Relaxed structures from a DFT study of interstitial C in ZnTe (F-43m)

They can include metastable forms and reference structures, such as a clean host or a free molecule. Learned potentials proposed many of the starting structures, and made any amorphous part.

A periodic cell (CTe27Zn27, charge +4), relaxed in HSE06:
55
Lattice="9.1221 0 -9.1221 0 9.1221 -9.1221 9.1221 9.1221 0" pbc="T T T"
Te 13.732 13.623 -16.801
Te 10.711 10.622 -16.728
Te 16.711 16.64 -16.712
Zn 15.177 12.172 -15.184
Te 10.67 7.558 -13.69
Te 13.71 10.578 -13.715
Te 16.801 13.617 -13.743
Te 7.638 10.649 -13.597
Te 10.961 13.875 -13.476
Te 13.484 16.403 -13.492
C 12.62 14.751 -12.626
Zn 6.499 6.121 -12.167
Zn 9.188 9.043 -12.179
Zn 12.114 11.769 -12.116
Te 13.469 13.871 -10.972
Te 10.672 4.532 -10.675
Te 13.687 7.561 -10.669
Te 4.602 10.622 -10.655
Te 16.716 10.631 -10.714
Te 7.627 13.647 -10.658
Te 7.657 7.675 -10.55
Te 10.555 10.558 -10.55
Te 10.549 16.804 -10.551
Zn 9.201 6.055 -9.199
Zn 12.194 9.055 -9.179
Zn 6.065 9.169 -9.067
Zn 9.082 12.173 -9.077
Zn 9.028 0.071 -9.038
Zn 2.908 6.233 -9.002
Zn 6.393 2.772 -8.853
Te 10.55 7.681 -7.666
Te 7.619 4.657 -7.597
Te 4.591 7.592 -7.603
Te 13.617 10.641 -7.622
Te 7.571 10.669 -7.571
Te 10.666 13.643 -7.625
Zn 12.165 6.133 -6.5
Zn 6.396 0.3 -6.372
Zn 8.88 2.771 -6.372
Zn 0.074 6.067 -6.088
Zn 3.046 9.061 -6.069
Zn 9.071 9.17 -6.064
Zn 3.046 3.087 -6.04
Zn 6.033 6.096 -6.027
Te 4.565 4.554 -4.56
Te 7.605 7.595 -4.588
Te 10.659 10.623 -4.603
Zn 0.063 3.03 -3.052
Zn 3.053 6.061 -3.052
Zn 6.045 3.089 -3.033
Zn 6.064 9.064 -3.045
Zn 2.889 0.131 -2.885
Zn 9.008 6.227 -2.909
Zn 3.049 3.03 -0.064
Zn 6.085 6.07 -0.069

A periodic cell (CTe27Zn27, charge +3, net moment 1 μB), relaxed in HSE06:
55
Lattice="9.1221 0 -9.1221 0 9.1221 -9.1221 9.1221 9.1221 0" pbc="T T T"
Te 13.717 13.621 -16.785
Te 10.695 10.62 -16.731
Te 16.723 16.653 -16.724
Zn 15.181 12.16 -15.187
Te 10.656 7.563 -13.686
Te 13.701 10.582 -13.711
Te 16.784 13.617 -13.73
Te 7.636 10.651 -13.602
Te 10.914 13.896 -13.465
Te 13.508 16.446 -13.515
C 12.608 14.789 -12.611
Zn 6.444 6.102 -12.171
Zn 9.185 9.054 -12.163
Zn 12.129 11.835 -12.131
Te 13.471 13.885 -10.93
Te 10.659 4.533 -10.664
Te 13.683 7.564 -10.658
Te 4.581 10.621 -10.66
Te 16.722 10.626 -10.699
Te 7.617 13.666 -10.65
Te 7.639 7.661 -10.568
Te 10.572 10.586 -10.566
Te 10.587 16.785 -10.585
Zn 9.192 6.072 -9.189
Zn 12.176 9.06 -9.175
Zn 9.073 0.033 -9.08
Zn 2.961 6.168 -9.066
Zn 6.056 9.165 -9.075
Zn 9.083 12.185 -9.077
Zn 6.379 2.783 -8.867
Te 7.614 4.655 -7.593
Te 4.568 7.591 -7.609
Te 10.566 7.667 -7.643
Te 13.619 10.641 -7.618
Te 7.579 10.658 -7.58
Te 10.662 13.662 -7.617
Zn 6.391 0.284 -6.368
Zn 8.9 2.792 -6.353
Zn 12.165 6.111 -6.44
Zn 0.056 6.057 -6.081
Zn 3.044 9.065 -6.068
Zn 9.078 9.169 -6.053
Zn 3.026 3.088 -6.039
Zn 6.032 6.124 -6.026
Te 4.568 4.553 -4.562
Te 7.607 7.598 -4.565
Te 10.663 10.622 -4.582
Zn 0.056 3.029 -3.056
Zn 2.97 0.055 -2.969
Zn 6.044 3.089 -3.014
Zn 3.048 6.06 -3.048
Zn 9.059 6.175 -2.951
Zn 6.06 9.072 -3.046
Zn 3.051 3.028 -0.058
Zn 6.075 6.06 -0.049

A periodic cell (CTe27Zn27), relaxed in HSE06:
55
Lattice="9.1221 0 -9.1221 0 9.1221 -9.1221 9.1221 9.1221 0" pbc="T T T"
Zn 9.154 9.323 -18.003
C 9.702 10.621 -16.656
Te 13.794 13.782 -16.718
Te 16.717 16.753 -16.686
Te 11.601 11.222 -16.302
Zn 12.046 15.082 -15.176
Te 10.433 13.532 -13.812
Te 10.653 7.626 -13.726
Te 16.754 13.689 -13.663
Te 13.572 16.629 -13.679
Te 7.459 10.545 -13.618
Te 13.78 10.647 -13.586
Zn 12.054 12.194 -12.259
Zn 12.158 6.112 -12.188
Zn 9.118 9.121 -12.167
Zn 9.221 15.194 -12.163
Zn 15.171 15.19 -12.169
Te 4.677 10.559 -10.758
Te 10.686 4.546 -10.653
Te 7.627 7.538 -10.663
Te 10.629 10.632 -10.658
Te 13.585 13.675 -10.703
Te 13.685 7.603 -10.646
Te 16.742 10.668 -10.597
Te 7.636 13.709 -10.645
Te 10.565 16.825 -10.54
Zn 15.117 12.193 -9.184
Zn 12.109 15.219 -9.162
Zn 9.145 6.05 -9.108
Zn 6.148 9.097 -9.136
Zn 12.144 9.119 -9.128
Zn 9.12 12.161 -9.127
Te 7.512 4.575 -7.657
Te 4.63 7.516 -7.661
Te 10.64 7.575 -7.6
Te 7.611 10.63 -7.6
Te 13.662 10.629 -7.612
Te 10.639 13.676 -7.608
Zn 8.716 2.699 -6.331
Zn 15.085 9.045 -6.053
Zn 9.123 9.108 -6.079
Zn 6.117 12.175 -6.071
Zn 12.16 12.16 -6.088
Zn 9.118 15.207 -6.1
Zn 6.112 6.083 -6.045
Zn 3.321 8.954 -5.971
Te 4.55 4.566 -4.571
Te 10.643 10.627 -4.565
Te 7.636 7.585 -4.53
Zn 6.11 3.106 -3.05
Zn 0.015 3.025 -3.031
Zn 6.168 9.098 -2.975
Zn 12.111 9.083 -3.027
Zn 3.42 3.203 -0.284
Zn 6.167 6.159 -0.03

A periodic cell (CTe27Zn27, charge +3, net moment 1 μB), relaxed in DD-RSH-CAM:
55
Lattice="9.1221 0 -9.1221 0 9.1221 -9.1221 9.1221 9.1221 0" pbc="T T T"
Te 13.719 13.617 -16.785
Te 10.697 10.627 -16.723
Te 16.714 16.649 -16.715
Zn 15.18 12.159 -15.187
Te 10.657 7.561 -13.687
Te 13.703 10.583 -13.714
Te 16.785 13.614 -13.734
Te 7.638 10.655 -13.59
Te 10.919 13.891 -13.474
Te 13.518 16.441 -13.524
C 12.614 14.785 -12.616
Zn 6.45 6.102 -12.168
Zn 9.186 9.051 -12.16
Zn 12.126 11.831 -12.13
Te 13.481 13.88 -10.935
Te 10.66 4.531 -10.665
Te 13.684 7.563 -10.659
Te 4.585 10.618 -10.665
Te 16.713 10.634 -10.702
Te 7.621 13.663 -10.655
Te 7.636 7.669 -10.558
Te 10.564 10.588 -10.557
Te 10.588 16.785 -10.586
Zn 9.194 6.073 -9.192
Zn 12.173 9.057 -9.176
Zn 9.068 0.036 -9.076
Zn 2.966 6.163 -9.069
Zn 6.054 9.169 -9.072
Zn 9.08 12.187 -9.073
Zn 6.361 2.804 -8.876
Te 7.614 4.669 -7.591
Te 4.571 7.588 -7.613
Te 10.556 7.675 -7.641
Te 13.608 10.644 -7.619
Te 7.578 10.66 -7.579
Te 10.667 13.659 -7.621
Zn 12.162 6.111 -6.446
Zn 6.373 0.279 -6.349
Zn 8.91 2.813 -6.334
Zn 0.059 6.052 -6.083
Zn 3.047 9.062 -6.07
Zn 9.074 9.172 -6.051
Zn 3.026 3.088 -6.038
Zn 6.03 6.125 -6.024
Te 4.569 4.553 -4.563
Te 7.61 7.596 -4.568
Te 10.668 10.619 -4.585
Zn 0.058 3.025 -3.059
Zn 2.977 0.05 -2.975
Zn 6.043 3.089 -3.013
Zn 3.049 6.058 -3.049
Zn 9.061 6.17 -2.956
Zn 6.061 9.069 -3.049
Zn 3.054 3.024 -0.06
Zn 6.076 6.055 -0.052

A periodic cell (CTe27Zn27, charge +2), relaxed in DD-RSH-CAM:
55
Lattice="9.1221 0 -9.1221 0 9.1221 -9.1221 9.1221 9.1221 0" pbc="T T T"
Te 10.42 10.915 -16.949
Te 13.63 13.589 -16.665
Te 16.565 16.388 -16.564
Zn 12.037 9.152 -15.327
Zn 15.212 18.222 -15.209
Te 10.596 7.63 -13.755
Te 13.682 10.526 -13.684
Te 7.598 10.617 -13.715
Te 10.7 13.591 -13.734
Te 13.685 16.72 -13.682
Te 16.666 13.589 -13.635
Zn 9.073 15.027 -12.256
Zn 6.084 6.096 -12.161
Zn 9.124 9.133 -12.168
Zn 12.175 12.067 -12.175
Zn 12.155 18.222 -12.156
Zn 15.339 9.169 -12.028
Te 10.802 16.387 -10.803
Te 10.694 4.797 -10.692
Te 7.572 7.637 -10.671
Te 7.585 13.588 -10.656
Te 13.734 13.588 -10.701
Te 13.762 7.637 -10.597
Te 4.526 10.617 -10.646
Te 10.644 10.61 -10.643
Te 16.939 10.939 -10.424
Zn 5.986 15.028 -9.167
C 9.114 0.902 -9.13
Zn 9.124 6.225 -9.12
Zn 6.074 9.134 -9.12
Zn 12.172 9.134 -9.123
Zn 9.122 12.115 -9.121
Zn 12.259 15.026 -9.078
Zn 9.118 17.21 -9.127
Zn 6.005 3.244 -8.899
Te 4.487 7.631 -7.648
Te 10.674 7.639 -7.572
Te 7.6 10.61 -7.601
Te 13.717 10.618 -7.598
Te 10.656 13.59 -7.59
Te 7.553 4.797 -7.548
Zn 3.073 3 -6.05
Zn 12.164 6.099 -6.079
Zn 9.12 9.133 -6.073
Zn 6.069 12.067 -6.069
Zn 8.906 3.238 -6.006
Zn 5.983 6.256 -5.979
Zn 9.17 15.026 -5.987
Te 4.561 4.564 -4.561
Te 7.647 7.636 -4.484
Te 10.646 10.619 -4.53
Zn 6.048 2.998 -3.072
Zn 0.222 3.243 -3.118
Zn 3.144 6.256 -3.137
Zn 3.114 3.238 -0.217

A periodic cell (CTe27Zn27, charge +1, net moment 1 μB), relaxed in DD-RSH-CAM:
55
Lattice="9.1221 0 -9.1221 0 9.1221 -9.1221 9.1221 9.1221 0" pbc="T T T"
Te 16.763 16.625 -16.801
Te 10.679 10.68 -16.683
Te 13.671 13.77 -16.722
Zn 15.136 18.031 -15.268
Zn 8.984 11.993 -15.216
Zn 15.176 12.223 -15.226
Zn 12.007 15.102 -15.043
Te 10.663 7.53 -13.699
Te 7.546 10.395 -13.732
Te 13.608 10.711 -13.734
Te 16.716 13.672 -13.687
Te 13.604 16.625 -13.64
Te 10.454 13.344 -13.473
Zn 9.117 3.052 -12.163
Zn 9.123 9 -12.153
C 9.039 14.249 -12.231
Zn 15.086 9.267 -12.134
Zn 15.191 15.156 -12.145
Zn 12.181 12 -11.983
Te 7.793 13.336 -10.828
Te 13.768 7.499 -10.68
Te 10.64 4.546 -10.637
Te 7.58 7.531 -10.613
Te 10.706 10.379 -10.571
Te 4.594 10.682 -10.598
Te 16.697 10.679 -10.628
Te 13.658 13.65 -10.619
Te 10.781 16.98 -10.505
Zn 6.233 15.092 -9.265
Zn 6.05 3.032 -9.073
Zn 12.178 3.09 -9.096
Zn 9.108 6.028 -9.101
Zn 6.075 9.085 -9.126
Zn 9.287 11.997 -9.099
Zn 12.144 15.19 -9.137
Zn 9.085 0.117 -9.045
Zn 12.25 8.899 -9.034
Te 7.544 10.707 -7.668
Te 7.593 4.523 -7.558
Te 4.545 7.578 -7.612
Te 13.69 10.55 -7.594
Te 10.66 13.648 -7.628
Te 10.598 7.504 -7.515
Zn 9.149 9.269 -6.191
Zn 3.086 3.033 -6.114
Zn 6.083 6.073 -6.083
Zn 3.031 9.084 -6.078
Zn 9.137 15.154 -6.093
Te 7.398 7.929 -4.76
Te 4.6 4.529 -4.573
Te 10.655 10.682 -4.583
Zn 6.052 2.869 -3.183
Zn 3.118 0.118 -3.074
Zn 9.075 7.045 -3.08
Zn 3.055 6.028 -3.048

A periodic cell (CTe27Zn27, net moment 2 μB), relaxed in DD-RSH-CAM:
55
Lattice="9.1221 0 -9.1221 0 9.1221 -9.1221 9.1221 9.1221 0" pbc="T T T"
Te 11.485 10.417 -17.012
Te 13.752 13.741 -16.686
Te 16.648 16.676 -16.655
C 9.515 10.599 -16.599
Zn 15.113 18.202 -15.147
Te 10.526 13.565 -13.794
Te 10.634 7.635 -13.714
Te 7.527 10.593 -13.654
Te 16.742 13.701 -13.663
Te 13.758 10.671 -13.614
Te 13.577 16.687 -13.639
Zn 12.149 6.119 -12.195
Zn 9.116 9.148 -12.161
Zn 6.139 12.205 -12.176
Zn 12.099 12.189 -12.205
Zn 15.172 15.209 -12.163
Zn 2.986 9.115 -12.074
Zn 9.234 15.211 -12.143
Te 10.637 4.589 -10.669
Te 7.62 7.576 -10.667
Te 4.673 10.616 -10.707
Te 16.69 10.701 -10.674
Te 13.599 13.711 -10.674
Te 13.674 7.6 -10.647
Te 10.642 10.64 -10.641
Te 7.649 13.706 -10.647
Te 10.53 16.84 -10.508
Zn 15.146 12.218 -9.164
Zn 9.13 6.1 -9.109
Zn 2.995 6.152 -9.135
Zn 6.138 9.108 -9.114
Zn 12.172 9.14 -9.115
Zn 9.138 12.178 -9.113
Zn 8.885 0.189 -8.897
Te 7.584 4.565 -7.649
Te 4.687 7.492 -7.615
Te 10.65 7.606 -7.6
Te 7.63 10.639 -7.593
Te 13.696 10.646 -7.602
Te 10.662 13.688 -7.597
Zn 8.956 2.866 -6.21
Zn 3.064 3.051 -6.08
Zn 12.093 6.036 -6.059
Zn 0.014 6.076 -6.09
Zn 9.143 9.127 -6.06
Zn 6.13 12.169 -6.072
Zn 6.171 6.034 -6.035
Zn 3.328 8.937 -5.926
Te 10.674 10.64 -4.554
Te 4.57 4.569 -4.549
Te 7.657 7.582 -4.529
Zn 0.024 3.038 -3.061
Zn 6.126 9.091 -3.013
Zn 3.322 3.274 -0.238
Zn 6.108 6.101 -0.032

A periodic cell (CTe27Zn27, charge -1, net moment 1 μB), relaxed in DD-RSH-CAM:
55
Lattice="9.1221 0 -9.1221 0 9.1221 -9.1221 9.1221 9.1221 0" pbc="T T T"
Zn 15.234 15.274 -18.184
Te 10.693 10.679 -16.793
Te 13.694 13.684 -16.762
Te 16.716 16.809 -16.664
Zn 12.125 9.156 -15.211
Zn 9.091 12.028 -15.201
Zn 18.23 15.211 -15.22
Zn 6.114 9.213 -15.074
Te 13.68 16.585 -13.814
Te 10.541 7.695 -13.707
Te 13.671 10.65 -13.692
Te 10.615 13.648 -13.742
Te 16.739 13.632 -13.718
Te 7.451 10.87 -13.57
Zn 12.069 6.171 -12.22
Zn 15.186 9.134 -12.161
Zn 8.951 9.217 -12.223
Zn 12.125 12.173 -12.175
Zn 15.211 15.175 -12.201
Zn 12.087 17.988 -12.233
Te 5.064 9.841 -11.121
Te 10.662 4.579 -10.67
Te 7.694 7.466 -10.668
Te 13.671 7.591 -10.656
Te 10.607 10.617 -10.676
Te 16.714 10.655 -10.652
Te 13.668 13.671 -10.657
C 4.43 11.72 -10.586
Te 7.668 13.795 -10.603
Te 10.566 16.666 -10.601
Zn 3.127 12.131 -9.235
Zn 9.08 12.123 -9.152
Zn 9.111 0.038 -9.102
Zn 6.068 3.055 -9.111
Zn 9.178 6.014 -9.121
Zn 12.152 9.133 -9.14
Zn 12.133 15.16 -9.119
Zn 6.15 8.855 -9.024
Te 7.635 4.529 -7.604
Te 10.629 7.607 -7.613
Te 7.556 10.592 -7.64
Te 13.682 10.623 -7.6
Te 10.598 13.63 -7.603
Te 4.49 7.534 -7.544
Zn 12.134 6.004 -6.167
Zn 6.14 6.091 -6.117
Zn 9.138 9.168 -6.09
Zn 12.152 12.131 -6.081
Zn 6.058 12.166 -6.125
Te 4.469 4.7 -4.684
Te 7.602 7.633 -4.58
Te 10.684 10.6 -4.515
Zn 9.135 6.085 -3.11
Zn 0.031 3.053 -3.031
Zn 5.579 3.643 -2.611

A periodic cell (CTe27Zn27, charge -2), relaxed in DD-RSH-CAM:
55
Lattice="9.1221 0 -9.1221 0 9.1221 -9.1221 9.1221 9.1221 0" pbc="T T T"
Te 10.937 10.461 -17.007
Te 13.673 13.74 -16.654
Te 16.771 16.941 -16.631
Zn 9.584 12.158 -15.633
Zn 9.125 6.176 -15.182
Zn 15.214 12.176 -15.171
Te 7.974 10.838 -14.025
Te 10.821 13.648 -13.825
Te 10.565 7.829 -13.709
Te 13.745 10.58 -13.663
Te 16.734 13.737 -13.674
Te 13.747 16.891 -13.659
Zn 8.515 14.01 -12.62
Zn 9.11 3.054 -12.153
Zn 6.108 6.171 -12.161
Zn 9.1 9.381 -12.166
Zn 12.27 12.202 -12.184
Zn 11.93 6.378 -12.048
Zn 12.031 18.182 -12.041
Te 10.475 16.445 -10.871
Te 7.606 7.772 -10.686
Te 4.589 10.58 -10.671
Te 16.72 10.577 -10.692
Te 10.6 4.618 -10.622
Te 10.608 10.856 -10.601
Te 13.709 13.772 -10.641
Te 13.604 7.752 -10.54
Te 7.426 13.846 -10.221
Zn 9.237 18.13 -9.308
Zn 9.138 6.264 -9.18
Zn 15.249 12.196 -9.205
Zn 3.05 6.356 -9.129
Zn 12.135 9.358 -9.057
Zn 5.977 9.074 -8.991
Zn 9.039 12.267 -8.96
Zn 15.112 6.364 -8.871
Te 7.786 4.519 -7.78
Te 10.66 7.714 -7.593
Te 10.646 13.809 -7.586
Te 7.595 10.588 -7.518
Te 13.677 10.855 -7.53
Te 4.791 7.34 -7.447
Zn 3.242 9.012 -6.183
Zn 12.234 6.257 -6.06
Zn 6.119 0.248 -6.025
Zn 2.911 3.152 -5.973
Zn 9.003 8.98 -5.943
Zn 6.561 4.881 -5.502
Te 7.574 7.313 -4.543
Te 10.577 10.592 -4.541
Te 4.167 4.773 -4.394
C 7.236 3.492 -4.21
Zn 6.154 8.956 -3.099
Zn 5.851 3.345 -2.83
Zn 3.182 3.134 -0.119

A periodic cell (CTe27Zn27, charge +4), relaxed in DD-RSH-CAM:
55
Lattice="9.1221 0 -9.1221 0 9.1221 -9.1221 9.1221 9.1221 0" pbc="T T T"
Te 13.734 13.62 -16.803
Te 10.715 10.63 -16.719
Te 16.699 16.635 -16.7
Zn 15.176 12.172 -15.182
Te 10.671 7.558 -13.692
Te 13.712 10.579 -13.717
Te 16.803 13.615 -13.745
Te 7.641 10.652 -13.583
Te 10.967 13.873 -13.484
Te 13.489 16.399 -13.497
C 12.623 14.748 -12.629
Zn 6.505 6.122 -12.164
Zn 9.19 9.039 -12.176
Zn 12.11 11.764 -12.113
Te 13.477 13.868 -10.977
Te 10.674 4.529 -10.677
Te 13.688 7.559 -10.67
Te 4.608 10.618 -10.661
Te 16.706 10.641 -10.719
Te 7.632 13.642 -10.665
Te 10.548 16.804 -10.55
Te 7.654 7.684 -10.539
Te 10.544 10.559 -10.54
Zn 9.204 6.056 -9.203
Zn 12.191 9.05 -9.181
Zn 6.064 9.174 -9.061
Zn 9.076 12.174 -9.072
Zn 9.021 0.074 -9.033
Zn 2.915 6.227 -9.008
Zn 6.375 2.793 -8.859
Te 10.538 7.691 -7.664
Te 7.62 4.673 -7.596
Te 4.597 7.587 -7.607
Te 13.604 10.644 -7.623
Te 7.568 10.673 -7.568
Te 10.673 13.637 -7.631
Zn 12.161 6.133 -6.506
Zn 6.377 0.296 -6.352
Zn 8.888 2.791 -6.355
Zn 0.079 6.061 -6.093
Zn 3.051 9.057 -6.072
Zn 9.065 9.175 -6.063
Zn 3.046 3.088 -6.038
Zn 6.031 6.095 -6.025
Te 4.565 4.555 -4.559
Te 7.609 7.59 -4.593
Te 10.666 10.618 -4.609
Zn 0.068 3.025 -3.057
Zn 3.052 6.06 -3.052
Zn 6.066 9.059 -3.05
Zn 6.043 3.09 -3.034
Zn 2.895 0.125 -2.891
Zn 9.012 6.221 -2.916
Zn 3.054 3.025 -0.068
Zn 6.088 6.064 -0.074

A periodic cell (CTe27Zn27), relaxed in DD-RSH-CAM:
55
Lattice="9.1221 0 -9.1221 0 9.1221 -9.1221 9.1221 9.1221 0" pbc="T T T"
Zn 9.174 9.313 -18.013
Te 13.809 13.795 -16.729
Te 16.724 16.764 -16.677
C 9.713 10.623 -16.647
Te 11.601 11.233 -16.305
Zn 12.033 15.056 -15.188
Te 10.394 13.534 -13.809
Te 10.645 7.635 -13.732
Te 16.749 13.689 -13.661
Te 13.555 16.606 -13.685
Te 7.45 10.533 -13.609
Te 13.791 10.642 -13.579
Zn 12.044 12.186 -12.278
Zn 12.145 6.115 -12.191
Zn 9.12 9.119 -12.161
Zn 15.172 15.193 -12.166
Zn 9.214 15.203 -12.15
Te 4.678 10.543 -10.762
Te 10.685 4.543 -10.652
Te 7.635 7.536 -10.659
Te 13.676 7.603 -10.651
Te 10.632 10.631 -10.653
Te 13.574 13.673 -10.722
Te 16.752 10.679 -10.586
Te 7.633 13.707 -10.639
Te 10.577 16.827 -10.538
Zn 15.11 12.198 -9.189
Zn 12.111 15.212 -9.163
Zn 9.15 6.046 -9.106
Zn 6.15 9.093 -9.133
Zn 12.15 9.122 -9.124
Zn 9.119 12.157 -9.125
Te 7.511 4.579 -7.661
Te 4.626 7.519 -7.667
Te 10.644 7.579 -7.601
Te 7.607 10.631 -7.599
Te 13.673 10.631 -7.609
Te 10.639 13.675 -7.605
Zn 8.726 2.717 -6.303
Zn 9.123 9.109 -6.082
Zn 6.112 12.175 -6.073
Zn 12.166 12.159 -6.09
Zn 9.115 15.202 -6.098
Zn 6.111 6.084 -6.043
Zn 3.323 8.953 -5.971
Zn 15.075 9.034 -6.046
Te 4.545 4.571 -4.568
Te 10.646 10.633 -4.571
Te 7.635 7.589 -4.533
Zn 0.015 3.025 -3.035
Zn 6.107 3.11 -3.05
Zn 6.181 9.097 -2.959
Zn 12.113 9.08 -3.038
Zn 3.431 3.202 -0.296
Zn 6.178 6.178 -0.037

A periodic cell (CTe27Zn27, net moment 2 μB), relaxed in HSE06:
55
Lattice="9.1221 0 -9.1221 0 9.1221 -9.1221 9.1221 9.1221 0" pbc="T T T"
Zn 15.243 15.273 -18.194
Te 10.734 10.734 -16.828
Te 13.733 13.704 -16.71
Te 16.754 16.803 -16.692
Zn 12.145 9.189 -15.252
Zn 9.123 6.114 -15.204
Zn 9.104 12.065 -15.196
Zn 15.194 12.16 -15.193
Zn 6.094 9.169 -15.143
Te 13.691 16.585 -13.787
Te 10.598 7.695 -13.718
Te 13.683 10.629 -13.682
Te 10.614 13.624 -13.698
Te 16.747 13.658 -13.702
Te 7.469 10.748 -13.565
Zn 12.106 6.173 -12.205
Zn 15.199 9.12 -12.153
Zn 9.044 9.178 -12.176
Zn 12.148 12.146 -12.164
Zn 15.205 15.158 -12.171
Zn 9.123 3.045 -12.144
Te 4.762 9.796 -10.817
Te 10.614 4.615 -10.689
C 4.466 11.776 -10.668
Te 7.682 7.477 -10.65
Te 13.682 7.591 -10.638
Te 10.629 10.617 -10.639
Te 16.724 10.634 -10.643
Te 13.676 13.648 -10.644
Te 7.627 13.727 -10.581
Te 10.584 16.642 -10.624
Zn 9.167 0.056 -9.111
Zn 9.149 6.017 -9.076
Zn 12.162 9.11 -9.121
Zn 9.136 12.156 -9.128
Zn 15.2 12.152 -9.113
Zn 12.165 15.169 -9.123
Zn 6.311 8.857 -8.907
Te 7.607 4.511 -7.579
Te 10.636 7.582 -7.592
Te 7.623 10.632 -7.579
Te 13.675 10.621 -7.595
Te 10.627 13.672 -7.586
Te 4.539 7.535 -7.55
Zn 3.05 3.039 -6.091
Zn 12.118 5.994 -6.128
Zn 6.112 6.061 -6.07
Zn 9.146 9.124 -6.054
Te 4.491 4.641 -4.609
Te 7.605 7.593 -4.554
Te 10.663 10.636 -4.54
Zn 11.99 8.834 -3.243
Zn 9.102 6.038 -3.064
Zn 5.854 3.312 -2.845
Zn 3.183 3.221 -0.165

A periodic cell (CTe27Zn27, net moment 2 μB), relaxed in DD-RSH-CAM:
55
Lattice="9.1221 0 -9.1221 0 9.1221 -9.1221 9.1221 9.1221 0" pbc="T T T"
Zn 15.247 15.274 -18.189
Te 10.738 10.736 -16.832
Te 13.736 13.7 -16.712
Te 16.754 16.811 -16.688
Zn 12.147 9.189 -15.252
Zn 9.123 6.114 -15.204
Zn 9.106 12.057 -15.198
Zn 15.193 12.159 -15.189
Zn 6.089 9.17 -15.137
Te 13.69 16.58 -13.793
Te 10.593 7.704 -13.718
Te 13.684 10.628 -13.679
Te 10.611 13.621 -13.698
Te 16.747 13.66 -13.702
Te 7.466 10.755 -13.564
Zn 12.102 6.176 -12.209
Zn 15.197 9.115 -12.15
Zn 9.035 9.178 -12.171
Zn 12.147 12.145 -12.163
Zn 15.202 15.159 -12.172
Zn 9.121 3.046 -12.143
Te 4.775 9.8 -10.822
Te 10.613 4.618 -10.691
C 4.458 11.777 -10.68
Te 7.682 7.474 -10.649
Te 13.683 7.584 -10.638
Te 10.63 10.613 -10.639
Te 16.722 10.635 -10.644
Te 13.675 13.649 -10.644
Te 7.626 13.725 -10.579
Te 10.581 16.642 -10.622
Zn 9.167 0.056 -9.113
Zn 9.151 6.014 -9.069
Zn 12.164 9.104 -9.123
Zn 9.139 12.155 -9.13
Zn 15.198 12.151 -9.114
Zn 12.164 15.169 -9.123
Zn 6.317 8.857 -8.901
Te 7.607 4.508 -7.576
Te 10.634 7.588 -7.589
Te 7.627 10.639 -7.576
Te 13.675 10.619 -7.596
Te 10.626 13.674 -7.586
Te 4.537 7.536 -7.548
Zn 12.112 5.987 -6.135
Zn 6.115 6.062 -6.069
Zn 12.174 12.161 -6.094
Zn 9.151 9.135 -6.048
Te 4.488 4.644 -4.611
Te 7.607 7.599 -4.556
Te 10.672 10.644 -4.532
Zn 11.994 8.831 -3.241
Zn 9.099 6.036 -3.067
Zn 5.869 3.3 -2.864
Zn 3.172 3.215 -0.159

A periodic cell (CTe27Zn27, charge -1, atomic moments summing to 0.5 μB), relaxed in r2SCAN+rVV10:
55
Lattice="9.1221 0 -9.1221 0 9.1221 -9.1221 9.1221 9.1221 0" pbc="T T T"
Te 16.681 16.731 -16.759
Te 10.742 10.54 -16.742
Te 13.679 13.663 -16.733
Zn 9.215 12.073 -15.248
Zn 12.165 15.201 -15.203
Te 10.531 7.667 -13.719
Te 7.644 10.629 -13.718
Te 13.663 10.605 -13.705
Te 10.641 13.669 -13.692
Te 16.717 13.659 -13.705
Te 13.698 16.71 -13.69
Zn 6.093 6.068 -12.156
Zn 3.06 9.12 -12.152
Zn 9.07 9.159 -12.178
Zn 18.195 12.129 -12.167
Zn 12.169 12.164 -12.17
Zn 9.167 15.235 -12.109
Zn 11.875 6.163 -12.013
Te 7.574 7.628 -10.659
Te 13.634 7.569 -10.659
Te 10.64 10.624 -10.662
Te 4.584 10.704 -10.729
Te 7.588 13.695 -10.667
Te 10.544 4.497 -10.584
Te 16.679 10.588 -10.642
Te 13.682 13.674 -10.635
Te 10.716 16.708 -10.597
Zn 9.117 6.14 -9.155
Zn 9.046 12.141 -9.205
Zn 5.957 9.098 -9.132
Zn 12.195 9.159 -9.125
Zn 3.056 12.14 -9.141
Zn 15.187 12.162 -9.113
Zn 9.134 18.24 -9.135
Zn 3.121 6.125 -9.01
Te 7.768 4.465 -7.709
Te 7.57 10.618 -7.656
Te 10.517 13.669 -7.736
Te 10.667 7.602 -7.627
Te 13.653 10.686 -7.552
Te 4.778 7.449 -7.497
Zn 6.088 0.031 -6.077
Zn 3.14 8.967 -6.139
Zn 9.113 9.134 -6.144
Zn 6.078 12.133 -6.094
Zn 11.926 12.115 -6.135
Zn 9.09 15.208 -6.129
Zn 6.7 5.565 -5.673
Te 3.756 5.063 -4.945
C 5.675 4.404 -4.548
Te 7.694 7.65 -4.535
Te 10.586 10.568 -4.543
Zn 6.074 3.12 -3.187
Zn 6.043 9.089 -3.062
Zn 6.07 6.069 -0.03
